Crystal record: Ta5Nb3C4 (Cm)

The starting structure is that of Ta2C (P-3m1), with 3/8 of the Ta replaced by Nb in one ordered arrangement.

The geometry is from r2SCAN (our DFT code, 500 eV cutoff) under symmetry constraints. Single-point runs followed with TPSS (VASP). Values from PBEsol (our DFT code) and the machine-learned potential MACE-MPA-0 follow a separate relaxation.

Computing times, on virtual CPUs of a shared AMD EPYC server
Method | k-points | One run
r2SCAN (our DFT code) | 10×10×10 | 3.1 min on 4 CPUs
r2SCAN (VASP) | 10×10×10 | not given
PBEsol (our DFT code) | 10×10×10 | 2.7 min on 2 CPUs
TPSS (VASP) | 10×10×10 | not given
HSE06 (our DFT code) | 10×10×10 | 3 min on 16 CPUs
MACE-MPA-0 | n/a | under 1 s on 1 CPU
One run is the wall time to compute the 12-atom cell from scratch, at fixed geometry with those k-points, plus any analysis of its bands, orbitals and charges, which differs between methods.

The formation energy's elemental references include diamond-cubic C. The density of states is a broadened average over interpolated bands, and can be 20% or more from the value at the Fermi level itself. The k-mesh alone can make changes of about 3% in the density of states, so its trend here is hardly resolved.

The crystal is monoclinic (Cm). Its primitive cell in extended XYZ format, in Å:
12
Lattice="0 -3.1188 0 -5.6447 1.5594 -0.0039 -0.4638 1.5594 -9.4883" pbc="T T T"
C -6.108 0 -9.48
C -4.349 0 -2.366
C -3.044 -1.559 -4.76
C -1.761 0 -7.12
Nb -0.231 0 -2.176
Nb -2.827 -1.559 -2.569
Nb -4.58 0 -4.558
Ta -1.527 0 -4.944
Ta -3.293 1.559 -6.935
Ta -5.871 0 -7.308
Ta -1.997 0 -9.294
Ta -4.116 0 -0.19

Method | Formation energy (eV/atom) | Bulk modulus (GPa) | Density of states within 0.4 eV of E_F (states/eV per atom)
r2SCAN | −0.690 | n/a | 0.29
PBEsol | −0.624 | n/a | 0.37
MACE-MPA-0 | −0.595 | 271 | n/a
TPSS | n/a | n/a | 0.34

At 0 K, MACE-MPA-0 finds no imaginary vibration in a supercell of 24 atoms.